Ni3Al2ZnGa (C2/m)

Ni3Al2ZnGa was derived from Ni3Zn3Ga (R-3m) by replacing 66.7% of the Zn by Al in an ordered pattern.

VASP relaxed the cell in r2SCAN, with PBE PAW potentials (Al, Ni, Zn, Ga_d), a 450 eV cutoff, Gaussian smearing of 0.1 eV. A copy was also relaxed with the machine-learned potential MACE-MPA-0.

Computing times, on virtual CPUs of a shared Intel Xeon server
Method | k-points | One run
r2SCAN (VASP) | 9×9×9 | 3.1 min on 8 CPUs
SCAN (VASP) | 9×9×9 | 7 min on 4 CPUs
MACE-MPA-0 | n/a | under 1 s on 1 CPU
One run is the wall time to compute the 7-atom cell from scratch, at fixed geometry with those k-points, plus any analysis of its bands, orbitals and charges, which differs between methods.

The properties listed below are for a state with no moment on Ni. The density of states is a broadened average over interpolated bands, and can be 20% or more from the value at the Fermi level itself.

The crystal is monoclinic (C2/m). Its primitive cell in fractional coordinates:
a, b, c = 4.919, 4.893, 4.919 Å; α, β, γ = 109.58°, 108.99°, 109.58°
Ni 0 0 0.5
Ni 0.5 0 0
Ni 0 0.5 0
Al 0.5 0.5 0
Al 0 0.5 0.5
Zn 0.5 0 0.5
Ga 0 0 0

Property | Method and value
Formation energy (eV/atom) | r2SCAN gives −0.422, MACE-MPA-0 gives −0.409
Volume per atom (Å³) | r2SCAN gives 13.06, MACE-MPA-0 gives 13.51
Bulk modulus (GPa) | MACE-MPA-0 gives 133
Density of states within 0.4 eV of E_F (states/eV per atom) | r2SCAN gives 0.47

It has no band gap in r2SCAN, and the states at the Fermi level are mainly Ni d.

At 0 K, MACE-MPA-0 finds no imaginary vibration in a supercell of 56 atoms. Its r2SCAN energy of mixing from Ni3Zn3Ga and Ni3Al3Ga in the R-3m structure is +5 meV/atom.